Relaxed structures: MgSiO3

In MgSiO3, every Si atom was replaced by Ti, Ge or Sn. Each began in the structure of MgSiO3, and the atoms and the lattice relaxed within its symmetry.

MgSiO3 (C2/m), relaxed in r2SCAN:
{"group": "C2/m", "cell": {"a": 12.54, "b": 2.891, "c": 5.594, "beta": 100.37}, "sites": [["Mg", "4i", 0.1601, 0.5, 0.3159], ["O", "4i", 0.0211, 0.5, 0.747], ["O", "4i", 0.1491, 0, 0.0716], ["O", "4i", 0.1684, 0, 0.5859], ["Si", "4i", 0.093, 0, 0.7933]]}

MgTiO3 (C2/m), relaxed in r2SCAN:
{"group": "C2/m", "cell": {"a": 12.779, "b": 3.166, "c": 5.807, "beta": 101.93}, "sites": [["Mg", "4i", 0.1629, 0.5, 0.3208], ["O", "4i", 0.0076, 0.5, 0.7438], ["O", "4i", 0.1539, 0, 0.0872], ["O", "4i", 0.1716, 0, 0.5778], ["Ti", "4i", 0.0862, 0, 0.7913]]}

MgTiO3 (C2/m), relaxed in PBEsol:
{"group": "C2/m", "cell": {"a": 12.779, "b": 3.166, "c": 5.788, "beta": 101.65}, "sites": [["Mg", "4i", 0.163, 0.5, 0.3202], ["O", "4i", 0.0074, 0.5, 0.7433], ["O", "4i", 0.1534, 0, 0.0859], ["O", "4i", 0.1716, 0, 0.5777], ["Ti", "4i", 0.0853, 0, 0.7905]]}

MgGeO3 (C2/m), relaxed in r2SCAN:
{"group": "C2/m", "cell": {"a": 12.634, "b": 3.028, "c": 5.79, "beta": 101.89}, "sites": [["Ge", "4i", 0.0953, 0, 0.7974], ["Mg", "4i", 0.1592, 0.5, 0.3205], ["O", "4i", 0.0146, 0.5, 0.7467], ["O", "4i", 0.1555, 0, 0.0907], ["O", "4i", 0.1704, 0, 0.5764]]}

MgSnO3 (C2/m), relaxed in r2SCAN:
{"group": "C2/m", "cell": {"a": 11.436, "b": 3.174, "c": 6.815, "beta": 107.54}, "sites": [["Mg", "4i", 0.1486, 0.5, 0.3566], ["O", "4i", 0.029, 0.5, 0.7967], ["O", "4i", 0.1582, 0, 0.5367], ["O", "4i", 0.2124, 0, 0.135], ["Sn", "4i", 0.1406, 0, 0.8176]]}

MgTiO3 (C2/m), held on the lattice of MgSiO3, relaxed in r2SCAN:
{"group": "C2/m", "cell": {"a": 12.537, "b": 2.891, "c": 5.594, "beta": 100.4}, "sites": [["Mg", "4i", 0.1674, 0.5, 0.3164], ["O", "4i", 0.0024, 0.5, 0.2549], ["O", "4i", 0.1644, 0, 0.0793], ["O", "4i", 0.1711, 0, 0.5684], ["Ti", "4i", 0.0869, 0, 0.7906]]}

MgTiO3 (C2/m), held on the lattice of MgSiO3, relaxed in PBEsol:
{"group": "C2/m", "cell": {"a": 12.555, "b": 2.9, "c": 5.604, "beta": 100.24}, "sites": [["Mg", "4i", 0.1676, 0.5, 0.3149], ["O", "4i", 0.0022, 0.5, 0.2551], ["O", "4i", 0.1641, 0, 0.077], ["O", "4i", 0.1709, 0, 0.5678], ["Ti", "4i", 0.0863, 0, 0.7895]]}
